Cubic ZnCuAl4O8 from first principles

ZnCuAl4O8 was derived from CuAl2O4 (Fd-3m) by replacing 50% of the Cu by Zn in an ordered pattern.

Method
Structure relaxed by PBEsol in the program Quantum ESPRESSO. Relaxed separately: the machine-learned potential SevenNet-0.

Computing times, on virtual CPUs of a shared server
Method | k-points | One run
PBEsol (Quantum ESPRESSO) | 6×6×6 | 2.1 min on 8 CPUs
r2SCAN (VASP) | 6×6×6 | not given
SevenNet-0 | n/a | under 1 s on 1 CPU
One run is the wall time to compute the 14-atom cell from scratch, at fixed geometry with those k-points, plus any analysis of its bands, orbitals and charges, which differs between methods.

The density of states is a broadened average over interpolated bands, and can be 20% or more from the value at the Fermi level itself. The orbitals' densities at the program's own Fermi level add up to more than the PBEsol density of states. Two such values in three are over 10% too low, and some by half. PBEsol often misses the gap of magnetic compounds like this one. The spins were started parallel, and another order may lie lower.

Properties
Formation energy (eV/atom): PBEsol gives −2.509, SevenNet-0 gives −2.484
Spin moment per atom (μB): PBEsol gives 0.07
Volume per atom (Å³): PBEsol gives 9.47, SevenNet-0 gives 9.77
Bulk modulus (GPa): SevenNet-0 gives 183
Density of states within 0.4 eV of E_F (states/eV per atom): PBEsol gives 0.24

It has no band gap in PBEsol, and the states at the Fermi level are mainly Cu d and O p.

Stability
At 0 K, SevenNet-0 finds no imaginary vibration at the zone centre.

Structure
data_ZnCuAl4O8
_symmetry_space_group_name_H-M 'F-43m'
_symmetry_Int_Tables_number 216
_cell_length_a 8.095
_cell_length_b 8.095
_cell_length_c 8.095
_cell_angle_alpha 90
_cell_angle_beta 90
_cell_angle_gamma 90
loop_
_atom_site_label
_atom_site_fract_x
_atom_site_fract_y
_atom_site_fract_z
O1 0.1109 0.1109 0.6109
O2 0.139 0.139 0.139
Al1 0.1254 0.1254 0.3746
Zn1 0 0 0
Cu1 0.25 0.25 0.75